Relaxed structures: NaI

In NaI, a fraction x of the Na atoms was replaced by Li. Every composition used one cell of 8 atoms with 4 of these sites, and the atoms and the lattice relaxed.

NaI (Fm-3m), relaxed in r2SCAN (VASP):
{"group": "Fm-3m", "cell": {"a": 6.462}, "sites": [["I", "4b", 0, 0, 0.5], ["Na", "4a", 0, 0, 0]]}

Na3LiI4 (Pm-3m), unstable to distortion according to a learned potential, relaxed in r2SCAN (VASP):
{"group": "Pm-3m", "cell": {"a": 6.36}, "sites": [["I", "1b", 0.5, 0.5, 0.5], ["I", "3d", 0, 0, 0.5], ["Li", "1a", 0, 0, 0], ["Na", "3c", 0, 0.5, 0.5]]}

NaLi3I4 (Pm-3m), relaxed in r2SCAN (VASP):
{"group": "Pm-3m", "cell": {"a": 6.143}, "sites": [["I", "1a", 0, 0, 0], ["I", "3c", 0, 0.5, 0.5], ["Li", "3d", 0, 0, 0.5], ["Na", "1b", 0.5, 0.5, 0.5]]}
